Computed properties of Ca2AuN (R3m)

The starting structure is a calculated one from the Alexandria database (agm005119370).

Method
The geometry is from r2SCAN (VASP, 520 eV cutoff) under symmetry constraints. Single-point runs followed with the hybrid HSE06 (VASP). Values from PBEsol (Quantum ESPRESSO) and the machine-learned potential PET-MAD-S 1.6 follow a separate relaxation.

Computing times, on virtual CPUs of a shared Intel Xeon server
Method | k-points | One run
r2SCAN (VASP) | 9×9×9 | not given
r2SCAN (GPAW) | 9×9×9 | 9.4 min on 8 CPUs
PBEsol (Quantum ESPRESSO) | 9×9×9 | not given
LAK (VASP) | 9×9×9 | not given
mBEEF (VASP) | 9×9×9 | not given
HSE06 (VASP) | 8×8×8 | not given
DD-PBE0 (VASP) | 5×5×5 | not given
PET-MAD-S 1.6 | n/a | under 1 s on 1 CPU
One run is the wall time to compute the 4-atom cell from scratch, at fixed geometry with those k-points, plus any analysis of its bands, orbitals and charges, which differs between methods. HSE06 (VASP) takes its exact exchange from every second k-point along each axis. One run of DD-PBE0 (VASP) leaves out the run for its permittivity.

Structure
Trigonal, R3m (No. 160, hexagonal axes), with a = 3.630 Å, c = 21.262 Å
N 3a (0, 0, 0.6080)
Ca 3a (0, 0, 0.0007), 3a (0, 0, 0.2170)
Au 3a (0, 0, 0.4418)

Stability
At 0 K, PBEsol finds no imaginary vibration at the zone centre, though PET-MAD-S 1.6 finds a vibration that is very soft or unstable.

Properties
Property | Method and value
Band gap (eV) | r2SCAN gives 0.90, HSE06 gives 1.04, PBEsol gives 0.62
Formation energy (eV/atom) | r2SCAN gives −0.911, PBEsol gives −0.804, PET-MAD-S 1.6 gives −0.887
Volume per atom (Å³) | r2SCAN gives 20.22, PBEsol gives 19.48, PET-MAD-S 1.6 gives 20.11
Bulk modulus (GPa) | PET-MAD-S 1.6 gives 62
Harmonic-mean electron mass (m_e) | r2SCAN gives 0.182, PBEsol gives 0.136
Harmonic-mean hole mass (m_e) | r2SCAN gives 3.20, PBEsol gives 2.81
Highest TO phonon at Γ (cm⁻¹) | PBEsol gives 404, PET-MAD-S 1.6 gives 397

In r2SCAN the gap is indirect; the valence edge is mainly N p and Au s; the conduction edge is mainly Au p.

Experiment
A sample of this composition has been made, with a cell that fits Cmcm (quoted by Henry and Weller, 1998).